Tetragonal LaYPt4Si4 from first principles

The starting structure is that of YIr2Si2 (P4/nmm), with half of the Y replaced by La and Ir replaced by Pt in one ordered arrangement.

We optimised the atoms and lattice with plane-wave PBEsol in our DFT code, keeping the symmetry. For comparison we relaxed it with the machine-learned potential PET-MAD-S 1.6.

Computing times, on virtual CPUs of a shared Intel Xeon (Granite Rapids) server
Method | k-points | One run
PBEsol (our DFT code) | 7×7×3 | 52 s on 1 CPU
r2SCAN (VASP) | 7×7×3 | not given
PET-MAD-S 1.6 | n/a | under 1 s on 1 CPU
One run is the wall time to compute the 10-atom cell from scratch, at fixed geometry with those k-points, plus any analysis of its bands, orbitals and charges, which differs between methods.

The density of states is a broadened average over interpolated bands, and can be 20% or more from the value at the Fermi level itself.

The crystal is tetragonal (P4mm). Its primitive cell in POSCAR format:
LaYPt4Si4
1.0
4.2095 0 0
0 4.2095 0
0 0 9.8152
Si Y La Pt
4 1 1 4
Direct
0.5 0 0.5039
0 0.5 0.5039
0 0 0.13
0.5 0.5 0.8655
0 0 0.745
0.5 0.5 0.256
0 0 0.3801
0.5 0.5 0.6245
0.5 0 0.9955
0 0.5 0.9955

Property | Method and value
Formation energy (eV/atom) | PBEsol gives −1.157, PET-MAD-S 1.6 gives −1.174
Volume per atom (Å³) | PBEsol gives 17.39, PET-MAD-S 1.6 gives 17.70
Bulk modulus (GPa) | PET-MAD-S 1.6 gives 137
Density of states at E_F (states/eV per atom) | PBEsol gives 0.52

It has no band gap in PBEsol.

At 0 K, PET-MAD-S 1.6 finds no imaginary vibration in a supercell of 40 atoms.